Relaxed structures: VCl2

In VCl2, every V atom was replaced by Mg, Co or Sn. Each began in the structure of VCl2, and the atoms and the lattice relaxed within its symmetry.

VCl2 (C2/m), spin-polarized, relaxed in rVV10:
{"group": "C2/m", "cell": {"a": 6.002, "b": 3.645, "c": 5.779, "beta": 91.72}, "sites": [["Cl", "4i", 0.1663, 0.5, 0.2442], ["V", "2a", 0, 0, 0]]}

MgCl2 (P-3m1), relaxed in rVV10:
{"group": "P-3m1", "cell": {"a": 3.657, "c": 5.786}, "sites": [["Cl", "2d", "1/3", "2/3", 0.7617], ["Mg", "1a", 0, 0, 0]]}

CoCl2 (C2/m), spin-polarized, relaxed in rVV10:
{"group": "C2/m", "cell": {"a": 6.22, "b": 3.564, "c": 5.594, "beta": 90.07}, "sites": [["Cl", "4i", 0.1663, 0.5, 0.7631], ["Co", "2a", 0, 0, 0]]}

SnCl2 (P-3m1), unstable to distortion according to a learned potential, relaxed in rVV10:
{"group": "P-3m1", "cell": {"a": 4.289, "c": 5.624}, "sites": [["Cl", "2d", "1/3", "2/3", 0.2677], ["Sn", "1a", 0, 0, 0]]}

SnCl2 (C2/m), held on the lattice of VCl2, relaxed in rVV10:
{"group": "C2/m", "cell": {"a": 6.002, "b": 3.645, "c": 5.779, "beta": 91.72}, "sites": [["Cl", "4i", 0.1655, 0.5, 0.3124], ["Sn", "2a", 0, 0, 0]]}
